Relaxed structures: BaPb

In BaPb, every Pb atom was replaced by Si, Ge or Sn. Each began in the structure of BaPb, and the atoms and the lattice relaxed within its symmetry.

BaSn (Cmcm), relaxed in PBEsol (VASP):
{"group": "Cmcm", "cell": {"a": 5.267, "b": 12.561, "c": 4.642}, "sites": [["Ba", "4c", 0, 0.1363, 0.75], ["Sn", "4c", 0, 0.4273, 0.75]]}

BaGe (Cmcm), held on the lattice of BaPb, relaxed in PBEsol (VASP):
{"group": "Cmcm", "cell": {"a": 5.297, "b": 12.676, "c": 4.799}, "sites": [["Ba", "4c", 0, 0.128, 0.75], ["Ge", "4c", 0, 0.4396, 0.75]]}
